Relaxed structures: WMoSe3S

In a sheet of WMoSe3S, every W atom was replaced by Nb, Sn, Ta or Re. Each began in the structure of WMoSe3S, and the atoms and the in-plane lattice relaxed within its symmetry.

A sheet of NbMoSe3S, relaxed in PBEsol (VASP):
6
Lattice="5.7546 0 0 0 3.3282 0 0 0 16.3998" pbc="T T F"
Se 3.858 0 6.489
Se 0.937 1.664 6.574
Mo 5.713 0 8.215
Nb 2.93 1.664 8.221
S 3.856 0 9.719
Se 0.93 1.664 9.866

A sheet of SnMoSe3S, relaxed in PBEsol (VASP):
6
Lattice="6.48 0 0 0 3.3572 0 0 0 16.4066" pbc="T T F"
Se 4.569 0 6.482
Se 0.898 1.679 6.591
Mo 6.407 0 8.215
Sn 3.171 1.679 8.247
S 4.571 0 9.708
Se 0.904 1.679 9.862

A sheet of TaMoSe3S, relaxed in PBEsol (VASP):
6
Lattice="5.7623 0 0 0 3.3254 0 0 0 16.3998" pbc="T T F"
Se 3.86 0 6.494
Se 0.941 1.663 6.57
Mo 5.73 0 8.212
Ta 2.924 1.663 8.222
S 3.858 0 9.715
Se 0.934 1.663 9.87

A sheet of ReMoSe3S, relaxed in PBEsol (VASP):
6
Lattice="5.5816 0 0 0 3.1625 0 0 0 16.3658" pbc="T T F"
Se 0.921 1.581 6.405
Se 3.737 0 6.55
Mo 0.127 0 8.2
Re 2.65 1.581 8.201
S 3.731 0 9.631
Se 0.926 1.581 9.995
